LiBa2AgBr6 (R3)

This crystal was built from NaCa2AgBr6 (R3) by replacing Ca by Ba, then replacing Na by Li.

Method
The geometry is from r2SCAN (our DFT code, 500 eV cutoff) under symmetry constraints. Single-point runs followed with the hybrid HSE06 (VASP). Values from PBEsol (our DFT code) follow a separate relaxation.

Computing times, on virtual CPUs of a shared Intel Xeon server
Method | k-points | One run
r2SCAN (our DFT code) | 4×4×4 | 2.3 min on 1 CPU
PBEsol (our DFT code) | 4×4×4 | 76 s on 1 CPU
mBEEF (VASP) | 4×4×4 | not given
r2SCAN+SOC (our DFT code) | 4×4×4 | 2.7 min on 2 CPUs
DD-RSH-CAM (VASP) | 2×2×2 | not given
HSE06 (VASP) | 2×2×2 | not given
One run is the wall time to compute the 10-atom cell from scratch, at fixed geometry with those k-points, plus any analysis of its bands, orbitals and charges, which differs between methods. One run of DD-RSH-CAM (VASP) leaves out the run for its permittivity.

The formation energy's elemental references include the Br2 molecule.

Structure
The crystal is trigonal (R3). Its primitive cell in extended XYZ format, in Å:
10
Lattice="3.8407 2.2174 6.2783 -3.8407 2.2174 6.2783 0 -4.4348 6.2783" pbc="T T T"
Li 0 0 18.791
Ba 0 0 14.65
Ba 0 0 5.28
Br -0.713 2.319 10.831
Br 2.365 -0.543 10.831
Br -1.652 -1.777 10.831
Br 0.703 -2.234 7.643
Br -2.286 0.509 7.643
Br 1.584 1.726 7.643
Ag 0 0 9.378

Properties
Band gap (eV): r2SCAN gives 3.64, HSE06 gives 4.33, PBEsol gives 2.93
Formation energy (eV/atom): r2SCAN gives −2.017, PBEsol gives −1.794
Volume per atom (Å³): r2SCAN gives 32.08, PBEsol gives 30.49
Mean static permittivity: r2SCAN gives 9.2, PBEsol gives 9.4
Bulk modulus (GPa): PBEsol gives 17

In r2SCAN the gap is direct; the valence edge is mainly Br p and Ag d. The hybrid DD-RSH-CAM in the program VASP disagrees on the band gap, giving 5.87 eV. Local-orbital vdW-DF in the program SIESTA disagrees on the volume per atom, giving 34.41 Å³.

Stability
At 0 K, r2SCAN finds no imaginary vibration at the zone centre.